Relaxed structures: Y3Ir2Ga2Sb2

A uniaxial stress strained Y3Ir2Ga2Sb2 along [001]. Positive strain is tensile. Indices refer to the conventional cell of the ordered crystal (C2/m). The atoms and the rest of the lattice relaxed, so that the only stress is the imposed one.

Y3Ir2Ga2Sb2 (C2/m), +0.5% uniaxial strain along [001], relaxed in PBEsol (Quantum ESPRESSO):
{"group": "C2/m", "cell": {"a": 10.584, "b": 4.474, "c": 8.955, "beta": 120.0}, "sites": [["Ga", "4i", 0.197, 0.5, 0.0369], ["Ir", "4i", 0.1377, 0.5, 0.2758], ["Sb", "4i", 0.103, 0, 0.4124], ["Y", "2a", 0, 0, 0], ["Y", "4i", 0.1494, 0.5, 0.689]]}

Y3Ir2Ga2Sb2 (C2/m), +1% uniaxial strain along [001], relaxed in PBEsol (Quantum ESPRESSO):
{"group": "C2/m", "cell": {"a": 10.605, "b": 4.46, "c": 8.999, "beta": 120.13}, "sites": [["Ga", "4i", 0.1972, 0.5, 0.0367], ["Ir", "4i", 0.1385, 0.5, 0.2752], ["Sb", "4i", 0.1031, 0, 0.412], ["Y", "2a", 0, 0, 0], ["Y", "4i", 0.1493, 0.5, 0.6891]]}

Y3Ir2Ga2Sb2 (C2/m), +1.5% uniaxial strain along [001], relaxed in PBEsol (Quantum ESPRESSO):
{"group": "C2/m", "cell": {"a": 10.618, "b": 4.45, "c": 9.044, "beta": 120.33}, "sites": [["Ga", "4i", 0.1967, 0.5, 0.036], ["Ir", "4i", 0.1387, 0.5, 0.2744], ["Sb", "4i", 0.1031, 0, 0.4119], ["Y", "2a", 0, 0, 0], ["Y", "4i", 0.1494, 0.5, 0.6893]]}

Y3Ir2Ga2Sb2 (C2/m), +1.5% uniaxial strain along [001], other dimensions held, relaxed in PBEsol (Quantum ESPRESSO):
{"group": "C2/m", "cell": {"a": 10.621, "b": 4.481, "c": 9.044, "beta": 120.07}, "sites": [["Ga", "4i", 0.1965, 0.5, 0.0365], ["Ir", "4i", 0.1387, 0.5, 0.2753], ["Sb", "4i", 0.1038, 0, 0.4124], ["Y", "2a", 0, 0, 0], ["Y", "4i", 0.1494, 0.5, 0.6895]]}
